Relaxed structures: Rb2YScSe4

In Rb2YScSe4, a fraction x of the Se atoms was replaced by S. Every composition used one cell of 8 atoms with 4 of these sites, and the atoms and the lattice relaxed.

Rb2YScSe4 (P2/m), relaxed in HSE06 (our DFT code):
{"group": "P2/m", "cell": {"a": 7.143, "b": 4.124, "c": 8.274, "beta": 106.71}, "sites": [["Rb", "1a", 0, 0, 0], ["Rb", "1e", 0.5, 0.5, 0], ["Sc", "1g", 0.5, 0, 0.5], ["Se", "2m", 0.2421, 0, 0.6929], ["Se", "2n", 0.2812, 0.5, 0.3119], ["Y", "1f", 0, 0.5, 0.5]]}

Rb2YScSe4 (P2/m), relaxed in LDA (VASP):
{"group": "P2/m", "cell": {"a": 6.98, "b": 4.031, "c": 8.068, "beta": 106.75}, "sites": [["Rb", "1a", 0, 0, 0], ["Rb", "1e", 0.5, 0.5, 0], ["Sc", "1g", 0.5, 0, 0.5], ["Se", "2m", 0.2437, 0, 0.6968], ["Se", "2n", 0.2804, 0.5, 0.3083], ["Y", "1f", 0, 0.5, 0.5]]}

Rb2YScSe4 (P2/m), relaxed in vdW-DF2 (VASP):
{"group": "P2/m", "cell": {"a": 7.328, "b": 4.232, "c": 8.403, "beta": 106.89}, "sites": [["Rb", "1a", 0, 0, 0], ["Rb", "1e", 0.5, 0.5, 0], ["Sc", "1g", 0.5, 0, 0.5], ["Se", "2m", 0.2416, 0, 0.6944], ["Se", "2n", 0.2797, 0.5, 0.3101], ["Y", "1f", 0, 0.5, 0.5]]}

Rb2YScSe4 (P2/m), relaxed in r2SCANh (our DFT code):
{"group": "P2/m", "cell": {"a": 7.139, "b": 4.121, "c": 8.263, "beta": 106.72}, "sites": [["Rb", "1a", 0, 0, 0], ["Rb", "1e", 0.5, 0.5, 0], ["Sc", "1g", 0.5, 0, 0.5], ["Se", "2m", 0.2422, 0, 0.6936], ["Se", "2n", 0.2809, 0.5, 0.3113], ["Y", "1f", 0, 0.5, 0.5]]}

Rb2YScSe3S (Pm), relaxed in PBEsol (our DFT code):
{"group": "Pm", "cell": {"a": 6.984, "b": 4.035, "c": 8.108, "beta": 106.96}, "sites": [["Rb", "1a", 0.0039, 0, 0.0007], ["Rb", "1b", 0.4916, 0.5, 0.9933], ["S", "1a", 0.241, 0, 0.6851], ["Sc", "1a", 0.4969, 0, 0.5046], ["Se", "1a", 0.756, 0, 0.3058], ["Se", "1b", 0.2816, 0.5, 0.3095], ["Se", "1b", 0.7226, 0.5, 0.6957], ["Y", "1b", 0.0064, 0.5, 0.5053]]}

Rb2YScSe3S (Pm), relaxed in r2SCAN (our DFT code):
{"group": "Pm", "cell": {"a": 7.072, "b": 4.086, "c": 8.204, "beta": 106.95}, "sites": [["Rb", "1a", 0.0044, 0, 0.0006], ["Rb", "1b", 0.4914, 0.5, 0.9934], ["S", "1a", 0.2403, 0, 0.6838], ["Sc", "1a", 0.497, 0, 0.5045], ["Se", "1a", 0.7569, 0, 0.307], ["Se", "1b", 0.2816, 0.5, 0.311], ["Se", "1b", 0.7224, 0.5, 0.6947], ["Y", "1b", 0.006, 0.5, 0.5049]]}

Rb2YScSe3S (Pm), relaxed in LDA (VASP):
{"group": "Pm", "cell": {"a": 6.911, "b": 3.992, "c": 8.004, "beta": 106.98}, "sites": [["Rb", "1a", 0.0047, 0, 0.0006], ["Rb", "1b", 0.4907, 0.5, 0.9931], ["S", "1a", 0.2417, 0, 0.6871], ["Sc", "1a", 0.4972, 0, 0.5047], ["Se", "1a", 0.7552, 0, 0.3037], ["Se", "1b", 0.2813, 0.5, 0.3082], ["Se", "1b", 0.7229, 0.5, 0.6974], ["Y", "1b", 0.0063, 0.5, 0.5053]]}

Rb2YScSe2S2 (P2/m), relaxed in PBEsol (our DFT code):
{"group": "P2/m", "cell": {"a": 6.917, "b": 3.999, "c": 8.048, "beta": 107.16}, "sites": [["Rb", "1a", 0, 0, 0], ["Rb", "1e", 0.5, 0.5, 0], ["S", "2m", 0.2418, 0, 0.6841], ["Sc", "1g", 0.5, 0, 0.5], ["Se", "2n", 0.2784, 0.5, 0.304], ["Y", "1f", 0, 0.5, 0.5]]}

Rb2YScSe2S2 (P2/m), relaxed in r2SCAN (our DFT code):
{"group": "P2/m", "cell": {"a": 7.002, "b": 4.047, "c": 8.145, "beta": 107.13}, "sites": [["Rb", "1a", 0, 0, 0], ["Rb", "1e", 0.5, 0.5, 0], ["S", "2m", 0.241, 0, 0.6829], ["Sc", "1g", 0.5, 0, 0.5], ["Se", "2n", 0.2786, 0.5, 0.3053], ["Y", "1f", 0, 0.5, 0.5]]}

Rb2YScSe2S2 (P2/m), relaxed in LDA (VASP):
{"group": "P2/m", "cell": {"a": 6.845, "b": 3.956, "c": 7.946, "beta": 107.19}, "sites": [["Rb", "1a", 0, 0, 0], ["Rb", "1e", 0.5, 0.5, 0], ["S", "2m", 0.2425, 0, 0.6863], ["Sc", "1g", 0.5, 0, 0.5], ["Se", "2n", 0.2781, 0.5, 0.3027], ["Y", "1f", 0, 0.5, 0.5]]}

Rb2YScSe2S2 (P2/m), relaxed in vdW-DF2 (VASP):
{"group": "P2/m", "cell": {"a": 7.165, "b": 4.14, "c": 8.265, "beta": 107.27}, "sites": [["Rb", "1a", 0, 0, 0], ["Rb", "1e", 0.5, 0.5, 0], ["S", "2m", 0.2401, 0, 0.6831], ["Sc", "1g", 0.5, 0, 0.5], ["Se", "2n", 0.2778, 0.5, 0.3042], ["Y", "1f", 0, 0.5, 0.5]]}

Rb2YScSe2S2 (P2/m), relaxed in r2SCANh (our DFT code):
{"group": "P2/m", "cell": {"a": 6.995, "b": 4.043, "c": 8.139, "beta": 107.13}, "sites": [["Rb", "1a", 0, 0, 0], ["Rb", "1e", 0.5, 0.5, 0], ["S", "2m", 0.2411, 0, 0.6828], ["Sc", "1g", 0.5, 0, 0.5], ["Se", "2n", 0.2786, 0.5, 0.3053], ["Y", "1f", 0, 0.5, 0.5]]}

Rb2YScSeS3 (Pm), relaxed in PBEsol (our DFT code):
{"group": "Pm", "cell": {"a": 6.847, "b": 3.957, "c": 7.948, "beta": 106.95}, "sites": [["Rb", "1a", 0.0078, 0, 0.0065], ["Rb", "1b", 0.4929, 0.5, 0.0011], ["S", "1a", 0.2407, 0, 0.6845], ["S", "1a", 0.7564, 0, 0.3086], ["S", "1b", 0.283, 0.5, 0.3132], ["Sc", "1a", 0.4944, 0, 0.4947], ["Se", "1b", 0.7225, 0.5, 0.6961], ["Y", "1b", 0.0022, 0.5, 0.4952]]}

Rb2YScSeS3 (Pm), relaxed in r2SCAN (our DFT code):
{"group": "Pm", "cell": {"a": 6.929, "b": 4.004, "c": 8.047, "beta": 106.93}, "sites": [["Rb", "1a", 0.0082, 0, 0.0065], ["Rb", "1b", 0.4926, 0.5, 0.001], ["S", "1a", 0.2398, 0, 0.683], ["S", "1a", 0.7572, 0, 0.3097], ["S", "1b", 0.283, 0.5, 0.3144], ["Sc", "1a", 0.4946, 0, 0.4952], ["Se", "1b", 0.7224, 0.5, 0.6949], ["Y", "1b", 0.0021, 0.5, 0.4953]]}

Rb2YScSeS3 (Pm), relaxed in LDA (VASP):
{"group": "Pm", "cell": {"a": 6.775, "b": 3.915, "c": 7.85, "beta": 106.97}, "sites": [["Rb", "1a", 0.0089, 0, 0.0065], ["Rb", "1b", 0.492, 0.5, 0.001], ["S", "1a", 0.2411, 0, 0.6863], ["S", "1a", 0.7555, 0, 0.3065], ["S", "1b", 0.2829, 0.5, 0.312], ["Sc", "1a", 0.4946, 0, 0.4948], ["Se", "1b", 0.723, 0.5, 0.6979], ["Y", "1b", 0.002, 0.5, 0.495]]}

Rb2YScS4 (P2/m), relaxed in HSE06 (our DFT code):
{"group": "P2/m", "cell": {"a": 6.857, "b": 3.961, "c": 7.95, "beta": 106.7}, "sites": [["Rb", "1a", 0, 0, 0], ["Rb", "1e", 0.5, 0.5, 0], ["S", "2m", 0.2414, 0, 0.6895], ["S", "2n", 0.2825, 0.5, 0.3151], ["Sc", "1g", 0.5, 0, 0.5], ["Y", "1f", 0, 0.5, 0.5]]}

Rb2YScS4 (P2/m), relaxed in PBEsol (our DFT code):
{"group": "P2/m", "cell": {"a": 6.78, "b": 3.916, "c": 7.857, "beta": 106.7}, "sites": [["Rb", "1a", 0, 0, 0], ["Rb", "1e", 0.5, 0.5, 0], ["S", "2m", 0.2423, 0, 0.6915], ["S", "2n", 0.2822, 0.5, 0.3134], ["Sc", "1g", 0.5, 0, 0.5], ["Y", "1f", 0, 0.5, 0.5]]}

Rb2YScS4 (P2/m), relaxed in LDA (VASP):
{"group": "P2/m", "cell": {"a": 6.709, "b": 3.876, "c": 7.763, "beta": 106.73}, "sites": [["Rb", "1a", 0, 0, 0], ["Rb", "1e", 0.5, 0.5, 0], ["S", "2m", 0.243, 0, 0.6932], ["S", "2n", 0.2818, 0.5, 0.3118], ["Sc", "1g", 0.5, 0, 0.5], ["Y", "1f", 0, 0.5, 0.5]]}

Rb2YScS4 (P2/m), relaxed in vdW-DF2 (VASP):
{"group": "P2/m", "cell": {"a": 7.0, "b": 4.045, "c": 8.058, "beta": 106.82}, "sites": [["Rb", "1a", 0, 0, 0], ["Rb", "1e", 0.5, 0.5, 0], ["S", "2m", 0.241, 0, 0.6905], ["S", "2n", 0.2813, 0.5, 0.3138], ["Sc", "1g", 0.5, 0, 0.5], ["Y", "1f", 0, 0.5, 0.5]]}

Rb2YScS4 (P2/m), relaxed in r2SCANh (our DFT code):
{"group": "P2/m", "cell": {"a": 6.854, "b": 3.958, "c": 7.952, "beta": 106.68}, "sites": [["Rb", "1a", 0, 0, 0], ["Rb", "1e", 0.5, 0.5, 0], ["S", "2m", 0.2416, 0, 0.6901], ["S", "2n", 0.2823, 0.5, 0.3146], ["Sc", "1g", 0.5, 0, 0.5], ["Y", "1f", 0, 0.5, 0.5]]}
